Computed properties of Ti4SeTe7 (P3m1)

Ti4SeTe7 was modelled from Mo4SeTe7 (P3m1; itself made from MoTe2 by substitution) by replacing Mo by Ti.

Method
VASP relaxed the cell in rev-vdW-DF2, with PBE PAW potentials (Ti_sv, Se, Te), a 450 eV cutoff, Gaussian smearing of 0.1 eV.

Computing times, on virtual CPUs of a shared server
Method | k-points | One run
rev-vdW-DF2 (VASP) | 11×11×1 | 5.3 min on 8 CPUs
One run is the wall time to compute the 12-atom cell from scratch, at fixed geometry with those k-points, plus any analysis of its bands, orbitals and charges, which differs between methods.

Structure
data_Ti4SeTe7
_symmetry_space_group_name_H-M 'P3m1'
_symmetry_Int_Tables_number 156
_cell_length_a 3.709
_cell_length_b 3.709
_cell_length_c 26.84
_cell_angle_alpha 90
_cell_angle_beta 90
_cell_angle_gamma 120
loop_
_atom_site_label
_atom_site_fract_x
_atom_site_fract_y
_atom_site_fract_z
Se1 0.3333 0.6667 0.1872
Ti1 0 0 0.1337
Ti2 0.3333 0.6667 0.3699
Ti3 0 0 0.624
Ti4 0.3333 0.6667 0.8776
Te1 0 0 0.3037
Te2 0.3333 0.6667 0.0643
Te3 0 0 0.4362
Te4 0 0 0.8114
Te5 0.3333 0.6667 0.5579
Te6 0.3333 0.6667 0.6903
Te7 0 0 0.9437

Properties
Formation energy (eV/atom): rev-vdW-DF2 gives −0.657
Volume per atom (Å³): rev-vdW-DF2 gives 26.65

It has no band gap in rev-vdW-DF2.